Relaxed structures: Cr2GaC

In Cr2GaC, one Ga atom in 8 was replaced by Mg, Mo or Pd. All runs used one cell of 32 atoms, in which the atoms and the lattice relaxed.

Mg substituting for Ga in Cr2GaC (P63/mmc), 1 in 8, relaxed in PBEsol (VASP):
{"group": "P-6m2", "cell": {"a": 5.662, "c": 12.495}, "sites": [["C", "2h", "1/3", "2/3", 0.2565], ["C", "6n", 0.3336, 0.1668, 0.2507], ["Cr", "2g", 0, 0, 0.3354], ["Cr", "2i", "2/3", "1/3", 0.165], ["Cr", "6n", 0.1712, 0.3424, 0.17], ["Cr", "6n", 0.5022, 0.0043, 0.3374], ["Ga", "1f", "2/3", "1/3", 0.5], ["Ga", "3j", 0.0052, 0.5026, 0], ["Ga", "3k", 0.1657, 0.3314, 0.5], ["Mg", "1a", 0, 0, 0]]}

Mg substituting for Ga in Cr2GaC (P63/mmc), 1 in 8, relaxed in r2SCAN (VASP):
{"group": "P-6m2", "cell": {"a": 5.707, "c": 12.517}, "sites": [["C", "2h", "1/3", "2/3", 0.2563], ["C", "6n", 0.3336, 0.1668, 0.2509], ["Cr", "2g", 0, 0, 0.3359], ["Cr", "2i", "2/3", "1/3", 0.1648], ["Cr", "6n", 0.1711, 0.3421, 0.1698], ["Cr", "6n", 0.5021, 0.0042, 0.3379], ["Ga", "1f", "2/3", "1/3", 0.5], ["Ga", "3j", 0.0056, 0.5028, 0], ["Ga", "3k", 0.1657, 0.3314, 0.5], ["Mg", "1a", 0, 0, 0]]}

Mo substituting for Ga in Cr2GaC (P63/mmc), 1 in 8, spin-polarized, relaxed in PBEsol (VASP):
{"group": "P-6m2", "cell": {"a": 5.64, "c": 12.515}, "sites": [["C", "2h", "1/3", "2/3", 0.2509], ["C", "6n", 0.3354, 0.1677, 0.2519], ["Cr", "2g", 0, 0, 0.3367], ["Cr", "2i", "2/3", "1/3", 0.1658], ["Cr", "6n", 0.0016, 0.5008, 0.3359], ["Cr", "6n", 0.1644, 0.3287, 0.1673], ["Ga", "1f", "2/3", "1/3", 0.5], ["Ga", "3j", 0.0022, 0.5011, 0], ["Ga", "3k", 0.1668, 0.3337, 0.5], ["Mo", "1a", 0, 0, 0]]}

Mo substituting for Ga in Cr2GaC (P63/mmc), 1 in 8, spin-polarized, relaxed in r2SCAN (VASP) (doubtful):
{"group": "P-6m2", "cell": {"a": 5.805, "c": 12.752}, "sites": [["C", "2h", "1/3", "2/3", 0.2496], ["C", "6n", 0.3332, 0.1666, 0.252], ["Cr", "2g", 0, 0, 0.3395], ["Cr", "2i", "2/3", "1/3", 0.1618], ["Cr", "6n", 0.0015, 0.5007, 0.3365], ["Cr", "6n", 0.1632, 0.3265, 0.164], ["Ga", "1f", "2/3", "1/3", 0.5], ["Ga", "3j", 0.0045, 0.5023, 0], ["Ga", "3k", 0.1675, 0.335, 0.5], ["Mo", "1a", 0, 0, 0]]}

Pd substituting for Ga in Cr2GaC (P63/mmc), 1 in 8, relaxed in PBEsol (VASP):
{"group": "P-6m2", "cell": {"a": 5.639, "c": 12.542}, "sites": [["C", "2h", "1/3", "2/3", 0.2507], ["C", "6n", 0.3343, 0.1671, 0.2528], ["Cr", "2g", 0, 0, 0.3374], ["Cr", "2i", "2/3", "1/3", 0.1681], ["Cr", "6n", 0.0008, 0.5004, 0.337], ["Cr", "6n", 0.1659, 0.3318, 0.1697], ["Ga", "1f", "2/3", "1/3", 0.5], ["Ga", "3j", 0.501, 0.0021, 0], ["Ga", "3k", 0.1668, 0.3336, 0.5], ["Pd", "1a", 0, 0, 0]]}

Pd substituting for Ga in Cr2GaC (P63/mmc), 1 in 8, relaxed in r2SCAN (VASP):
{"group": "P-6m2", "cell": {"a": 5.687, "c": 12.57}, "sites": [["C", "2h", "1/3", "2/3", 0.2512], ["C", "6n", 0.3342, 0.1671, 0.2527], ["Cr", "2g", 0, 0, 0.3377], ["Cr", "2i", "2/3", "1/3", 0.168], ["Cr", "6n", 0.0004, 0.5002, 0.3376], ["Cr", "6n", 0.1664, 0.3328, 0.1699], ["Ga", "1f", "2/3", "1/3", 0.5], ["Ga", "3j", 0.5006, 0.0012, 0], ["Ga", "3k", 0.1667, 0.3334, 0.5], ["Pd", "1a", 0, 0, 0]]}
